Relaxed structures: PbSiGe2

A uniaxial stress strained PbSiGe2 along [100]. Positive strain is tensile. Indices refer to the conventional cell of the ordered crystal (Amm2). The atoms and the rest of the lattice relaxed, so that the only stress is the imposed one.

PbSiGe2 (Amm2), -1.6% uniaxial strain along [100], relaxed in r2SCAN (VASP):
{"group": "Amm2", "cell": {"a": 4.078, "b": 8.418, "c": 12.054}, "sites": [["Ge", "2a", 0, 0, 0.6103], ["Ge", "2b", 0.5, 0, 0.268], ["Ge", "4d", 0, 0.2365, 0.492], ["Pb", "2a", 0, 0, 0.1237], ["Pb", "2b", 0.5, 0, 0.754], ["Si", "4e", 0.5, 0.2357, 0.38]]}

PbSiGe2 (Amm2), -1.6% uniaxial strain along [100], relaxed in PBEsol (VASP):
{"group": "Amm2", "cell": {"a": 4.068, "b": 8.409, "c": 12.06}, "sites": [["Ge", "2a", 0, 0, 0.6101], ["Ge", "2b", 0.5, 0, 0.2682], ["Ge", "4d", 0, 0.2364, 0.492], ["Pb", "2a", 0, 0, 0.1232], ["Pb", "2b", 0.5, 0, 0.7546], ["Si", "4e", 0.5, 0.2357, 0.38]]}

PbSiGe2 (Amm2), -0.8% uniaxial strain along [100], relaxed in r2SCAN (VASP):
{"group": "Amm2", "cell": {"a": 4.111, "b": 8.414, "c": 12.017}, "sites": [["Ge", "2a", 0, 0, 0.6107], ["Ge", "2b", 0.5, 0, 0.2676], ["Ge", "4d", 0, 0.2365, 0.4918], ["Pb", "2a", 0, 0, 0.1241], ["Pb", "2b", 0.5, 0, 0.7536], ["Si", "4e", 0.5, 0.2357, 0.3802]]}

PbSiGe2 (Amm2), -0.8% uniaxial strain along [100], relaxed in PBEsol (VASP):
{"group": "Amm2", "cell": {"a": 4.101, "b": 8.401, "c": 12.01}, "sites": [["Ge", "2a", 0, 0, 0.6106], ["Ge", "2b", 0.5, 0, 0.2677], ["Ge", "4d", 0, 0.2366, 0.4917], ["Pb", "2a", 0, 0, 0.1237], ["Pb", "2b", 0.5, 0, 0.7541], ["Si", "4e", 0.5, 0.2359, 0.3802]]}

PbSiGe2 (Amm2), +0.8% uniaxial strain along [100], relaxed in r2SCAN (VASP):
{"group": "Amm2", "cell": {"a": 4.177, "b": 8.406, "c": 11.943}, "sites": [["Ge", "2a", 0, 0, 0.6113], ["Ge", "2b", 0.5, 0, 0.267], ["Ge", "4d", 0, 0.2366, 0.4913], ["Pb", "2a", 0, 0, 0.1248], ["Pb", "2b", 0.5, 0, 0.7529], ["Si", "4e", 0.5, 0.2358, 0.3807]]}

PbSiGe2 (Amm2), +0.8% uniaxial strain along [100], relaxed in PBEsol (VASP):
{"group": "Amm2", "cell": {"a": 4.167, "b": 8.39, "c": 11.925}, "sites": [["Ge", "2a", 0, 0, 0.6114], ["Ge", "2b", 0.5, 0, 0.267], ["Ge", "4d", 0, 0.2368, 0.4912], ["Pb", "2a", 0, 0, 0.1246], ["Pb", "2b", 0.5, 0, 0.7531], ["Si", "4e", 0.5, 0.2361, 0.3807]]}

PbSiGe2 (Amm2), +1.6% uniaxial strain along [100], relaxed in r2SCAN (VASP):
{"group": "Amm2", "cell": {"a": 4.21, "b": 8.399, "c": 11.904}, "sites": [["Ge", "2a", 0, 0, 0.6118], ["Ge", "2b", 0.5, 0, 0.2666], ["Ge", "4d", 0, 0.2366, 0.4911], ["Pb", "2a", 0, 0, 0.1252], ["Pb", "2b", 0.5, 0, 0.7525], ["Si", "4e", 0.5, 0.2359, 0.3809]]}

PbSiGe2 (Amm2), +1.6% uniaxial strain along [100], relaxed in PBEsol (VASP):
{"group": "Amm2", "cell": {"a": 4.2, "b": 8.384, "c": 11.886}, "sites": [["Ge", "2a", 0, 0, 0.6117], ["Ge", "2b", 0.5, 0, 0.2667], ["Ge", "4d", 0, 0.2368, 0.4909], ["Pb", "2a", 0, 0, 0.1251], ["Pb", "2b", 0.5, 0, 0.7527], ["Si", "4e", 0.5, 0.2362, 0.381]]}

PbSiGe2 (Amm2), +1.6% uniaxial strain along [100], other dimensions held, relaxed in r2SCAN (VASP):
{"group": "Amm2", "cell": {"a": 4.21, "b": 8.411, "c": 11.98}, "sites": [["Ge", "2a", 0, 0, 0.6115], ["Ge", "2b", 0.5, 0, 0.2668], ["Ge", "4d", 0, 0.2366, 0.4911], ["Pb", "2a", 0, 0, 0.1253], ["Pb", "2b", 0.5, 0, 0.7524], ["Si", "4e", 0.5, 0.2358, 0.3808]]}

PbSiGe2 (Amm2), +1.6% uniaxial strain along [100], other dimensions held, relaxed in PBEsol (VASP):
{"group": "Amm2", "cell": {"a": 4.2, "b": 8.396, "c": 11.965}, "sites": [["Ge", "2a", 0, 0, 0.6116], ["Ge", "2b", 0.5, 0, 0.2668], ["Ge", "4d", 0, 0.2368, 0.4909], ["Pb", "2a", 0, 0, 0.1251], ["Pb", "2b", 0.5, 0, 0.7526], ["Si", "4e", 0.5, 0.2361, 0.381]]}
